Magnetic moments of Cr2MnP3 (Pm)

The starting structure is that of Cr2CoP3 (Pm), with Co replaced by Mn.

Method
VASP relaxed the atoms and the lattice in PBE, with PBE PAW potentials (P, Cr_pv, Mn_pv), a 520 eV cutoff, Gaussian smearing of 0.1 eV and 5×9×2 k-points along the computed cell's own vectors. The spins are collinear and spin–orbit coupling is left out, so no moment has an orbital part. An atom's moment is the part within a sphere round it, so the atoms' moments needn't add up to the cell's. In a test, such moments on V to Ni lay typically 0.2 to 0.4 μB from measured ordered moments. In a test, a search of spin orders like the one below ended with antiparallel spins for three in four known antiferromagnets, and with parallel ones for seven in eight ferromagnets.

Computing times, on virtual CPUs of a shared Intel Xeon server
Method | k-points | Work | Runs | Total CPU time
PBE (VASP) | 5×9×2 | 1 cell of 24 atoms, relaxed | 4 | 12 h
A total includes any relaxation, mostly from another method's geometry, and further runs for band edges, spin states, other properties or references, whose cells and meshes can differ.

The PBE formation energy is against the pure elements, each relaxed by the same method, and has no fitted corrections. In a test on known compounds, such values lay typically 0.05 eV per atom from measured enthalpies, and over 0.18 in one case of ten. It doesn't show whether the crystal is stable against other compounds.

Structure
The crystal is monoclinic (Pm). Its 24-atom cell in extended XYZ format, in Å:
24
Lattice="5.3141 0 0.0015 0 3.0771 0 0.0023 0 17.8885" pbc="T T T"
P 3.656 0 17.492
P 3.654 0 11.56
P 3.653 0 5.567
P 0.991 0 15.284
P 0.994 0 9.32
P 0.987 0 3.349
P 1.656 1.539 12.342
P 1.682 1.539 6.36
P 1.681 1.539 0.396
P 4.322 1.539 14.519
P 4.31 1.539 8.554
P 4.321 1.539 2.596
Cr 0.036 0 7.102
Cr 0.034 0 1.138
Cr 2.627 1.539 16.067
Cr 2.627 1.539 10.121
Cr 2.624 1.539 4.142
Cr 5.293 1.539 16.738
Cr 5.289 1.539 10.777
Cr 5.293 1.539 4.815
Mn 2.676 0 13.747
Mn 2.686 0 7.772
Mn 2.687 0 1.81
Mn 0.016 0 13.113

Spin moments in μB, in the same order of atoms:
PBE: −0.05 −0.08 −0.05 −0.06 −0.07 −0.05 −0.08 −0.06 −0.06 −0.06 −0.07 −0.06 0.68 0.67 0.84 1.15 0.92 0.38 1.18 0.47 1.71 1.64 1.68 1.63

Results
Property | Method and value
Net spin moment of the 24-atom cell | PBE gives 12.35 μB
Formation energy | PBE gives −0.565 eV/atom
Volume | PBE gives 12.19 Å³ per atom

In PBE the state given has parallel spins, and no gap or one of under 0.1 eV. Its spins started with sizes of 3 μB on Cr and 4 μB on Mn. The crystal was first relaxed from a start with parallel spins, and two other patterns of signs were then tried at that geometry. The first state is the one given. The nearest other had antiparallel spins that don't cancel, with a net moment of 3.39 μB for this cell, and lay 25 meV per atom of Cr or Mn above it. An order that wasn't tried may lie lower. The relaxation kept the symmetry of the atoms and their starting spins. Any distortions of under 0.02 Å were then averaged out.